Relaxed structures: RbReO4

Films of RbReO4 with (001) faces were cut to different thicknesses. Each has the bulk's composition, and bare surfaces. Indices refer to the conventional cell of the ordered crystal (I41/a). The in-plane lattice was held at the bulk's, and all atoms relaxed.

RbReO4 (I41/a), relaxed in HSE06 (our DFT code):
{"group": "I4_1/a", "origin": 2, "cell": {"a": 5.965, "c": 13.286}, "sites": [["O", "16f", 0.1093, 0.46, 0.6989], ["Rb", "4a", 0, 0.25, 0.125], ["Re", "4b", 0, 0.25, 0.625]]}

RbReO4 (I41/a), relaxed in PBEsol (our DFT code):
{"group": "I4_1/a", "origin": 2, "cell": {"a": 5.882, "c": 12.982}, "sites": [["O", "16f", 0.1179, 0.4615, 0.7013], ["Rb", "4a", 0, 0.25, 0.125], ["Re", "4b", 0, 0.25, 0.625]]}

RbReO4 (I41/a), relaxed in AM05 (SIESTA):
{"group": "I4_1/a", "origin": 2, "cell": {"a": 5.962, "c": 13.435}, "sites": [["O", "16f", 0.109, 0.4637, 0.6991], ["Rb", "4a", 0, 0.25, 0.125], ["Re", "4b", 0, 0.25, 0.625]]}

The (001) surface of RbReO4 (I41/a), 6.5 Å film, relaxed in HSE06 (our DFT code):
12
Lattice="5.9656 0 0 0 5.9656 0 0 0 18.227" pbc="T T F"
O 1.791 0.731 6.536
O 4.174 5.235 6.536
Re 2.983 0 7.526
Rb 0 2.983 7.465
O 3.723 1.233 8.487
O 2.243 4.733 8.487
O 0.74 1.233 9.741
O 5.226 4.733 9.741
Re 0 0 10.701
Rb 2.983 2.983 10.762
O 4.774 0.731 11.691
O 1.191 5.235 11.691

The (001) surface of RbReO4 (I41/a), 6.5 Å film, relaxed in PBEsol (our DFT code):
12
Lattice="5.8823 0 0 0 5.8823 0 0 0 18.227" pbc="T T F"
O 1.761 0.757 6.596
O 4.121 5.125 6.596
Rb 0 2.941 7.47
Re 2.941 0 7.605
O 3.719 1.232 8.564
O 2.163 4.65 8.564
O 0.778 1.232 9.663
O 5.104 4.65 9.663
Re 0 0 10.622
Rb 2.941 2.941 10.758
O 4.702 0.757 11.631
O 1.18 5.125 11.631

The (001) surface of RbReO4 (I41/a), 6.5 Å film, relaxed in r2SCAN (our DFT code):
12
Lattice="5.8893 0 0 0 5.8893 0 0 0 18.227" pbc="T T F"
O 1.757 0.738 6.604
O 4.132 5.152 6.604
Rb 0 2.945 7.438
Re 2.945 0 7.612
O 3.705 1.237 8.57
O 2.184 4.653 8.57
O 0.76 1.237 9.657
O 5.129 4.653 9.657
Re 0 0 10.615
Rb 2.945 2.945 10.789
O 4.702 0.738 11.623
O 1.187 5.152 11.623

The (001) surface of RbReO4 (I41/a), 6.5 Å film, relaxed in AM05 (SIESTA):
12
Lattice="5.9628 0 0 0 5.9628 0 0 0 18.227" pbc="T T F"
O 1.774 0.731 6.518
O 4.189 5.232 6.518
Rb 0 2.981 7.442
Re 2.981 0 7.528
O 3.726 1.254 8.498
O 2.236 4.709 8.498
O 0.745 1.254 9.729
O 5.218 4.709 9.729
Re 0 0 10.699
Rb 2.981 2.981 10.785
O 4.755 0.731 11.709
O 1.208 5.232 11.709

The (001) surface of RbReO4 (I41/a), 9.7 Å film, relaxed in HSE06 (our DFT code):
18
Lattice="5.9656 0 0 0 5.9656 0 0 0 21.4724" pbc="T T F"
O 1.787 0.731 6.483
O 4.179 5.235 6.483
Rb 0 2.983 7.443
Re 2.983 0 7.468
O 3.716 1.229 8.436
O 2.249 4.737 8.436
O 0.662 1.25 9.756
O 5.304 4.716 9.756
Re 0 0 10.736
Rb 2.983 2.983 10.736
O 4.716 0.662 11.716
O 1.25 5.304 11.716
O 1.229 2.249 13.037
O 4.737 3.716 13.037
Rb 2.983 0 14.03
Re 0 2.983 14.004
O 5.235 1.787 14.989
O 0.731 4.179 14.989

The (001) surface of RbReO4 (I41/a), 9.7 Å film, relaxed in PBEsol (our DFT code):
18
Lattice="5.8823 0 0 0 5.8823 0 0 0 21.4724" pbc="T T F"
O 1.753 0.756 6.568
O 4.13 5.126 6.568
Rb 0 2.941 7.503
Re 2.941 0 7.568
O 3.708 1.228 8.537
O 2.174 4.654 8.537
O 0.7 1.242 9.747
O 5.183 4.64 9.747
Re 0 0 10.736
Rb 2.941 2.941 10.736
O 4.64 0.7 11.726
O 1.242 5.183 11.726
O 1.228 2.174 12.935
O 4.654 3.708 12.935
Re 0 2.941 13.904
Rb 2.941 0 13.97
O 5.126 1.753 14.905
O 0.756 4.13 14.905

The (001) surface of RbReO4 (I41/a), 9.7 Å film, relaxed in r2SCAN (our DFT code):
18
Lattice="5.8893 0 0 0 5.8893 0 0 0 21.4724" pbc="T T F"
O 1.752 0.742 6.569
O 4.138 5.147 6.569
Rb 0 2.945 7.478
Re 2.945 0 7.567
O 3.7 1.23 8.534
O 2.189 4.659 8.534
O 0.695 1.24 9.748
O 5.194 4.65 9.748
Re 0 0 10.736
Rb 2.945 2.945 10.736
O 4.65 0.695 11.725
O 1.24 5.194 11.725
O 1.23 2.189 12.938
O 4.659 3.7 12.938
Re 0 2.945 13.905
Rb 2.945 0 13.995
O 5.147 1.752 14.903
O 0.742 4.138 14.903

The (001) surface of RbReO4 (I41/a), 9.7 Å film, relaxed in AM05 (SIESTA):
18
Lattice="5.9628 0 0 0 5.9628 0 0 0 21.4724" pbc="T T F"
O 1.767 0.729 6.443
O 4.196 5.234 6.443
Re 2.981 0 7.447
Rb 0 2.981 7.409
O 3.717 1.251 8.425
O 2.246 4.712 8.425
O 0.666 1.268 9.743
O 5.297 4.695 9.743
Re 0 0 10.736
Rb 2.981 2.981 10.736
O 4.695 0.666 11.73
O 1.268 5.297 11.73
O 1.251 2.246 13.048
O 4.712 3.717 13.048
Re 0 2.981 14.025
Rb 2.981 0 14.063
O 5.234 1.767 15.03
O 0.729 4.196 15.03

The (001) surface of RbReO4 (I41/a), 13.0 Å film, relaxed in HSE06 (our DFT code):
24
Lattice="5.9656 0 0 0 5.9656 0 0 0 24.7177" pbc="T T F"
O 1.788 0.732 6.452
O 4.178 5.234 6.452
Re 2.983 0 7.438
Rb 0 2.983 7.401
O 3.718 1.228 8.406
O 2.248 4.737 8.406
O 0.661 1.255 9.71
O 5.305 4.711 9.71
Re 0 0 10.685
Rb 2.983 2.983 10.71
O 4.718 0.655 11.671
O 1.247 5.311 11.671
O 1.247 2.328 13.046
O 4.718 3.637 13.046
Rb 2.983 0 14.007
Re 0 2.983 14.032
O 5.305 1.728 15.008
O 0.661 4.238 15.008
O 2.248 1.755 16.312
O 3.718 4.211 16.312
Rb 0 0 17.317
Re 2.983 2.983 17.279
O 4.178 2.251 18.265
O 1.788 3.715 18.265

The (001) surface of RbReO4 (I41/a), 13.0 Å film, relaxed in PBEsol (our DFT code):
24
Lattice="5.8823 0 0 0 5.8823 0 0 0 24.7177" pbc="T T F"
O 1.755 0.759 6.576
O 4.127 5.123 6.576
Rb 0 2.941 7.491
Re 2.941 0 7.578
O 3.712 1.226 8.547
O 2.171 4.656 8.547
O 0.702 1.249 9.724
O 5.181 4.633 9.724
Re 0 0 10.706
Rb 2.941 2.941 10.758
O 4.644 0.691 11.703
O 1.238 5.191 11.703
O 1.238 2.25 13.014
O 4.644 3.632 13.014
Rb 2.941 0 13.959
Re 0 2.941 14.012
O 5.181 1.692 14.993
O 0.702 4.19 14.993
O 2.171 1.715 16.17
O 3.712 4.167 16.17
Re 2.941 2.941 17.14
Rb 0 0 17.227
O 4.127 2.182 18.141
O 1.755 3.7 18.141

The (001) surface of RbReO4 (I41/a), 13.0 Å film, relaxed in r2SCAN (our DFT code):
24
Lattice="5.8893 0 0 0 5.8893 0 0 0 24.7177" pbc="T T F"
O 1.753 0.741 6.579
O 4.136 5.148 6.579
Rb 0 2.945 7.461
Re 2.945 0 7.58
O 3.701 1.23 8.546
O 2.188 4.659 8.546
O 0.699 1.245 9.719
O 5.191 4.644 9.719
Re 0 0 10.699
Rb 2.945 2.945 10.763
O 4.655 0.689 11.695
O 1.235 5.2 11.695
O 1.235 2.256 13.023
O 4.655 3.634 13.023
Rb 2.945 0 13.954
Re 0 2.945 14.018
O 5.191 1.699 14.999
O 0.699 4.19 14.999
O 2.188 1.714 16.172
O 3.701 4.175 16.172
Re 2.945 2.945 17.138
Rb 0 0 17.256
O 4.136 2.203 18.138
O 1.753 3.686 18.138

The (001) surface of RbReO4 (I41/a), 13.0 Å film, relaxed in AM05 (SIESTA):
24
Lattice="5.9628 0 0 0 5.9628 0 0 0 24.7177" pbc="T T F"
O 1.767 0.728 6.394
O 4.196 5.234 6.394
Rb 0 2.981 7.344
Re 2.981 0 7.399
O 3.717 1.251 8.377
O 2.246 4.712 8.377
O 0.663 1.275 9.672
O 5.3 4.688 9.672
Re 0 0 10.66
Rb 2.981 2.981 10.695
O 4.696 0.655 11.66
O 1.267 5.308 11.66
O 1.267 2.326 13.058
O 4.696 3.636 13.058
Rb 2.981 0 14.022
Re 0 2.981 14.058
O 5.3 1.706 15.046
O 0.663 4.256 15.046
O 2.246 1.731 16.341
O 3.717 4.232 16.341
Re 2.981 2.981 17.319
Rb 0 0 17.373
O 4.196 2.253 18.324
O 1.767 3.71 18.324

The (001) surface of RbReO4 (I41/a), 16.2 Å film, relaxed in HSE06 (our DFT code):
30
Lattice="5.9656 0 0 0 5.9656 0 0 0 27.9631" pbc="T T F"
O 1.788 0.733 6.41
O 4.177 5.232 6.41
Re 2.983 0 7.396
Rb 0 2.983 7.364
O 3.719 1.227 8.364
O 2.247 4.738 8.364
O 0.661 1.254 9.674
O 5.305 4.711 9.674
Re 0 0 10.65
Rb 2.983 2.983 10.668
O 4.719 0.655 11.636
O 1.247 5.311 11.636
O 1.253 2.331 13
O 4.712 3.634 13
Rb 2.983 0 13.982
Re 0 2.983 13.982
O 5.314 1.73 14.963
O 0.651 4.236 14.963
O 2.328 1.736 16.327
O 3.638 4.23 16.327
Rb 0 0 17.295
Re 2.983 2.983 17.313
O 4.237 2.322 18.289
O 1.729 3.644 18.289
O 1.755 0.736 19.599
O 4.21 5.23 19.599
Re 2.983 0 20.567
Rb 0 2.983 20.599
O 3.716 1.195 21.553
O 2.25 4.771 21.553

The (001) surface of RbReO4 (I41/a), 16.2 Å film, relaxed in PBEsol (our DFT code):
30
Lattice="5.8823 0 0 0 5.8823 0 0 0 27.9631" pbc="T T F"
O 1.756 0.761 6.573
O 4.126 5.122 6.573
Rb 0 2.941 7.495
Re 2.941 0 7.574
O 3.713 1.225 8.544
O 2.169 4.657 8.544
O 0.701 1.248 9.733
O 5.181 4.634 9.733
Re 0 0 10.716
Rb 2.941 2.941 10.749
O 4.644 0.693 11.713
O 1.238 5.19 11.713
O 1.246 2.25 12.992
O 4.637 3.633 12.992
Rb 2.941 0 13.982
Re 0 2.941 13.982
O 5.191 1.695 14.971
O 0.691 4.187 14.971
O 2.249 1.703 16.25
O 3.634 4.179 16.25
Rb 0 0 17.214
Re 2.941 2.941 17.247
O 4.189 2.24 18.23
O 1.693 3.642 18.23
O 1.716 0.772 19.419
O 4.166 5.11 19.419
Re 2.941 0 20.389
Rb 0 2.941 20.468
O 3.702 1.185 21.39
O 2.181 4.697 21.39

The (001) surface of RbReO4 (I41/a), 16.2 Å film, relaxed in r2SCAN (our DFT code):
30
Lattice="5.8893 0 0 0 5.8893 0 0 0 27.9631" pbc="T T F"
O 1.753 0.743 6.573
O 4.136 5.147 6.573
Rb 0 2.945 7.465
Re 2.945 0 7.572
O 3.702 1.23 8.539
O 2.188 4.66 8.539
O 0.697 1.245 9.728
O 5.193 4.645 9.728
Re 0 0 10.71
Rb 2.945 2.945 10.75
O 4.654 0.689 11.705
O 1.235 5.2 11.705
O 1.241 2.253 12.994
O 4.649 3.637 12.994
Rb 2.945 0 13.982
Re 0 2.945 13.982
O 5.197 1.704 14.969
O 0.692 4.185 14.969
O 2.256 1.709 16.258
O 3.634 4.18 16.258
Rb 0 0 17.213
Re 2.945 2.945 17.253
O 4.189 2.248 18.235
O 1.7 3.641 18.235
O 1.715 0.757 19.424
O 4.174 5.132 19.424
Re 2.945 0 20.391
Rb 0 2.945 20.498
O 3.687 1.191 21.39
O 2.202 4.698 21.39

The (001) surface of RbReO4 (I41/a), 16.2 Å film, relaxed in AM05 (SIESTA):
30
Lattice="5.9628 0 0 0 5.9628 0 0 0 27.9631" pbc="T T F"
O 1.768 0.73 6.34
O 4.195 5.233 6.34
Re 2.981 0 7.345
Rb 0 2.981 7.294
O 3.719 1.25 8.323
O 2.244 4.713 8.323
O 0.663 1.274 9.623
O 5.299 4.688 9.623
Re 0 0 10.611
Rb 2.981 2.981 10.635
O 4.696 0.656 11.612
O 1.266 5.307 11.612
O 1.275 2.331 12.987
O 4.688 3.631 12.987
Rb 2.981 0 13.982
Re 0 2.981 13.982
O 5.313 1.707 14.976
O 0.65 4.256 14.976
O 2.325 1.715 16.351
O 3.637 4.248 16.351
Rb 0 0 17.328
Re 2.981 2.981 17.352
O 4.256 2.318 18.34
O 1.707 3.645 18.34
O 1.732 0.737 19.64
O 4.231 5.226 19.64
Re 2.981 0 20.618
Rb 0 2.981 20.669
O 3.711 1.214 21.623
O 2.251 4.749 21.623
